Computed properties of MgFeF4 (Cmmm)

This crystal was derived from MgMnF4 (Cmmm; itself made from MgF2 by substitution) by replacing Mn by Fe.

Method
Structure relaxed by PBE in the program VASP. Relaxed separately: the machine-learned potential PET-OMat-S.

Computing times, on virtual CPUs of a shared server
Method | k-points | One run
PBE (VASP) | 8×8×13 | 2.7 min on 4 CPUs
PET-OMat-S | n/a | under 1 s on 1 CPU
One run is the wall time to compute the 6-atom cell from scratch, at fixed geometry with those k-points, plus any analysis of its bands, orbitals and charges, which differs between methods.

The density of states is a broadened average over interpolated bands, and can be 20% or more from the value at the Fermi level itself. PBE often misses the gap of magnetic compounds like this one. The spins were started parallel, and another order may lie lower.

Structure
The crystal is orthorhombic (Cmmm). Its primitive cell in extended XYZ format, in Å:
6
Lattice="3.3829 3.4355 0 -3.3829 3.4355 0 0 0 3.0817" pbc="T T T"
F 0 4.866 0
F 2.08 3.436 1.541
F 0 2.005 0
F -2.08 3.436 1.541
Mg 0 0 0
Fe 0 3.436 1.541

Stability
At 0 K, PET-OMat-S finds no imaginary vibration in a supercell of 48 atoms.

Properties
Property | Method and value
Formation energy (eV/atom) | PBE gives −2.720
Spin moment per atom (μB) | PBE gives 0.67
Volume per atom (Å³) | PBE gives 11.94, PET-OMat-S gives 12.08
Bulk modulus (GPa) | PET-OMat-S gives 93
Density of states at E_F (states/eV per atom) | PBE gives 0.58

It has no band gap in PBE, and the states at the Fermi level are mainly Fe d.